Relaxed structures: CdZn2S3

Biaxial strain was applied to CdZn2S3 in the (0001) plane. Positive strain is tensile. The atoms and the rest of the lattice relaxed, so that the only stress is the imposed one.

CdZn2S3 (R3), -2% biaxial strain in the (0001) plane, relaxed in PBE (VASP):
{"group": "R3", "cell": {"a": 6.72, "c": 19.764}, "sites": [["Cd", "3a", 0, 0, 0.1734], ["Cd", "3a", 0, 0, 0.499], ["S", "3a", 0, 0, 0.3009], ["S", "3a", 0, 0, 0.6275], ["S", "3a", 0, 0, 0.9555], ["S", "9b", 0.0063, 0.688, 0.7861], ["Zn", "3a", 0, 0, 0.8339], ["Zn", "9b", 0.0073, 0.6727, 0.6672]]}

CdZn2S3 (R3), -1% biaxial strain in the (0001) plane, relaxed in PBE (VASP):
{"group": "R3", "cell": {"a": 6.789, "c": 19.63}, "sites": [["Cd", "3a", 0, 0, 0.1721], ["Cd", "3a", 0, 0, 0.4981], ["S", "3a", 0, 0, 0.301], ["S", "3a", 0, 0, 0.6278], ["S", "3a", 0, 0, 0.9564], ["S", "9b", 0.0057, 0.6883, 0.7867], ["Zn", "3a", 0, 0, 0.834], ["Zn", "9b", 0.0064, 0.6727, 0.6668]]}

CdZn2S3 (R3), +1% biaxial strain in the (0001) plane, relaxed in PBE (VASP):
{"group": "R3", "cell": {"a": 6.926, "c": 19.366}, "sites": [["Cd", "3a", 0, 0, 0.17], ["Cd", "3a", 0, 0, 0.4963], ["S", "3a", 0, 0, 0.3015], ["S", "3a", 0, 0, 0.6284], ["S", "3a", 0, 0, 0.9579], ["S", "9b", 0.0048, 0.6887, 0.788], ["Zn", "3a", 0, 0, 0.8338], ["Zn", "9b", 0.001, 0.6615, 0.3327]]}

CdZn2S3 (R3), +2% biaxial strain in the (0001) plane, relaxed in PBE (VASP):
{"group": "R3", "cell": {"a": 6.995, "c": 19.237}, "sites": [["Cd", "3a", 0, 0, 0.1689], ["Cd", "3a", 0, 0, 0.4956], ["S", "3a", 0, 0, 0.3017], ["S", "3a", 0, 0, 0.6287], ["S", "3a", 0, 0, 0.9586], ["S", "9b", 0.0045, 0.6887, 0.7886], ["Zn", "3a", 0, 0, 0.8337], ["Zn", "9b", 0.0016, 0.6619, 0.3324]]}

CdZn2S3 (R3), +2% biaxial strain in the (0001) plane, other dimensions held, relaxed in PBE (VASP):
{"group": "R3", "cell": {"a": 6.995, "c": 19.497}, "sites": [["Cd", "3a", 0, 0, 0.1694], ["Cd", "3a", 0, 0, 0.4965], ["S", "3a", 0, 0, 0.3011], ["S", "3a", 0, 0, 0.6286], ["S", "3a", 0, 0, 0.958], ["S", "9b", 0.0043, 0.6881, 0.7882], ["Zn", "3a", 0, 0, 0.8335], ["Zn", "9b", 0.0012, 0.6619, 0.3329]]}
